Computed properties of Ta2RuNiSi2 (R3m)

The starting structure is that of CoSi2 (Fm-3m), with Co replaced by equal parts of Ru and Ni and half of the Si replaced by Ta in one ordered arrangement.

How was it computed?
r2SCAN: meta-GGA DFT (our DFT code), gave the structure
HSE06: hybrid DFT (our DFT code), at the r2SCAN geometry
PBEsol: plane-wave DFT (our DFT code), relaxed for itself
MACE-MPA-0: machine-learned potential, relaxed for itself

Computing times, on virtual CPUs of a shared AMD EPYC server
Method | k-points | One run
r2SCAN (our DFT code) | 8×8×8 | 46 s on 1 CPU
r2SCAN (VASP) | 8×8×8 | not given
PBEsol (our DFT code) | 8×8×8 | 35 s on 1 CPU
SCAN+rVV10 (VASP) | 8×8×8 | not given
r2SCAN+rVV10 (our DFT code) | 8×8×8 | 29 s on 1 CPU
HISS (our DFT code) | 4×4×4 | 53 s on 1 CPU
HSE06 (our DFT code) | 4×4×4 | 40 s on 1 CPU
MACE-MPA-0 | n/a | under 1 s on 1 CPU
PBEsol+DMFT (w2dynamics) | 10×10×10 | not given
One run is the wall time to compute the 6-atom cell from scratch, at fixed geometry with those k-points, plus any analysis of its bands, orbitals and charges, which differs between methods. Semilocal runs correct the energies, forces and stresses of HISS (our DFT code) and HSE06 (our DFT code) for a coarse k-mesh, and a single run's time leaves them out. DMFT's k-points and times are for primitive cells, which can have fewer atoms, and one run covers its bands and all the iterations of its loop.

The properties listed below are for a state with no moment on Ni. The HSE06 k-mesh is coarse, which can put its gap about 0.1 eV off.

Where are the atoms?
Trigonal, R3m (No. 160, hexagonal axes), with a = 4.077 Å, c = 19.951 Å
Si 3a (0, 0, 0.3762), 3a (0, 0, 0.8743)
Ni 3a (0, 0, 0.4989)
Ru 3a (0, 0, 0.0011)
Ta 3a (0, 0, 0.1267), 3a (0, 0, 0.6227)

What does the calculation predict?
Property | Method and value
Band gap (eV) | r2SCAN gives 0.90, HSE06 gives 1.27, PBEsol gives 0.68
Formation energy (eV/atom) | r2SCAN gives −0.511, PBEsol gives −0.479, MACE-MPA-0 gives −0.319
Volume per atom (Å³) | r2SCAN gives 15.96, PBEsol gives 15.77, MACE-MPA-0 gives 16.27
Bulk modulus (GPa) | PBEsol gives 204, MACE-MPA-0 gives 222
Harmonic-mean electron mass (m_e) | HSE06 gives 0.576, PBEsol gives 0.232
Harmonic-mean hole mass (m_e) | r2SCAN gives 0.67, PBEsol gives 0.59
Shear modulus (GPa) | PBEsol gives 87, MACE-MPA-0 gives 65
Debye temperature from elasticity (K) | PBEsol gives 389, MACE-MPA-0 gives 341

In r2SCAN the gap is direct; the valence edge is mainly Ru d and Ta d; the conduction edge is mainly Ta d. Dynamical mean-field theory (PBEsol+DMFT in w2dynamics; U = 8.5 eV and J = 0.93 eV on Ni d; U = 4.7 eV and J = 0.62 eV on Ru d) describes the paramagnet at 600 K. Such results depend on U and J, and a gap is typically 0.6 eV off. The paramagnet is an insulator, whose states are 21% Ni and Ru d just below the gap and 21% just above. It has a gap of about 0.7 eV and no large unscreened d moment.

What is known of its stability?
At 0 K, PBEsol finds no imaginary vibration at the zone centre.